Relaxed structures: PbCdSe2

In PbCdSe2, every Se atom was replaced by S or Te. Each began in the structure of PbCdSe2, and the atoms and the lattice relaxed within its symmetry.

PbCdSe2 (Cm), unstable to distortion according to a learned potential, relaxed in rev-vdW-DF2 (VASP):
{"group": "Cm", "cell": {"a": 12.065, "b": 4.095, "c": 4.32, "beta": 90.3}, "sites": [["Cd", "2a", 0.356, 0.5, 0.2268], ["Pb", "2a", 0.1301, 0, 0.7549], ["Se", "2a", 0.1356, 0.5, 0.2599], ["Se", "2a", 0.3783, 0, 0.7584]]}

PbCdS2 (Cm), unstable to distortion according to a learned potential, relaxed in rev-vdW-DF2 (VASP):
{"group": "Cm", "cell": {"a": 11.755, "b": 3.932, "c": 4.126, "beta": 90.11}, "sites": [["Cd", "2a", 0.3581, 0.5, 0.2438], ["Pb", "2a", 0.1254, 0, 0.7511], ["S", "2a", 0.1423, 0.5, 0.2526], ["S", "2a", 0.3742, 0, 0.7524]]}

PbCdTe2 (Cm), unstable to distortion according to a learned potential, relaxed in rev-vdW-DF2 (VASP):
{"group": "Cm", "cell": {"a": 12.969, "b": 4.363, "c": 4.549, "beta": 90.07}, "sites": [["Cd", "2a", 0.3487, 0.5, 0.2436], ["Pb", "2a", 0.1422, 0, 0.7515], ["Te", "2a", 0.1277, 0.5, 0.2527], ["Te", "2a", 0.3814, 0, 0.7522]]}
